Computed properties of Zr4Ir4Cu4AlGa3 (P-43m)

This crystal was built from ZrIrCuAl (F-43m) by replacing 75% of the Al by Ga in an ordered pattern.

How was it computed?
VASP relaxed the cell in r2SCAN, with PBE PAW potentials (Al, Cu, Ga_d, Zr_sv, Ir), a 500 eV cutoff, Gaussian smearing of 0.1 eV. A copy was also relaxed with PBEsol (GPAW) and the machine-learned potential MACE-MPA-0.

Computing times, on virtual CPUs of a shared Intel Xeon server
Method | k-points | One run
r2SCAN (VASP) | 5×5×5 | not given
r2SCAN (GPAW) | 5×5×5 | 18 min on 8 CPUs
PBEsol (GPAW) | 5×5×5 | 2.8 min on 4 CPUs
MACE-MPA-0 | n/a | 1.2 s on 1 CPU
One run is the wall time to compute the 16-atom cell from scratch, at fixed geometry with those k-points, plus any analysis of its bands, orbitals and charges, which differs between methods.

The density of states is a broadened average over interpolated bands, and can be 20% or more from the value at the Fermi level itself. The k-mesh alone can make changes of about 3% in the density of states, so its trend here is hardly resolved.

Where are the atoms?
Cubic, P-43m (No. 215), with a = 6.289 Å
Ga 3c (0, 1/2, 1/2)
Al 1a (0, 0, 0)
Cu 4e (0.249, 0.249, 0.249)
Zr 3d (0, 0, 1/2), 1b (1/2, 1/2, 1/2)
Ir 4e (0.248, 0.248, 0.752)

What does the calculation predict?
Formation energy (eV/atom): r2SCAN gives −0.613, PBEsol gives −0.552, MACE-MPA-0 gives −0.535
Volume per atom (Å³): r2SCAN gives 15.54, PBEsol gives 15.30, MACE-MPA-0 gives 15.86
Density of states within 0.4 eV of E_F (states/eV per atom): r2SCAN gives 0.59, PBEsol gives 0.61

It has no band gap in r2SCAN.

What is known of its stability?
At 0 K, MACE-MPA-0 finds it unstable, with imaginary vibration at the zone centre (down to 47i cm⁻¹).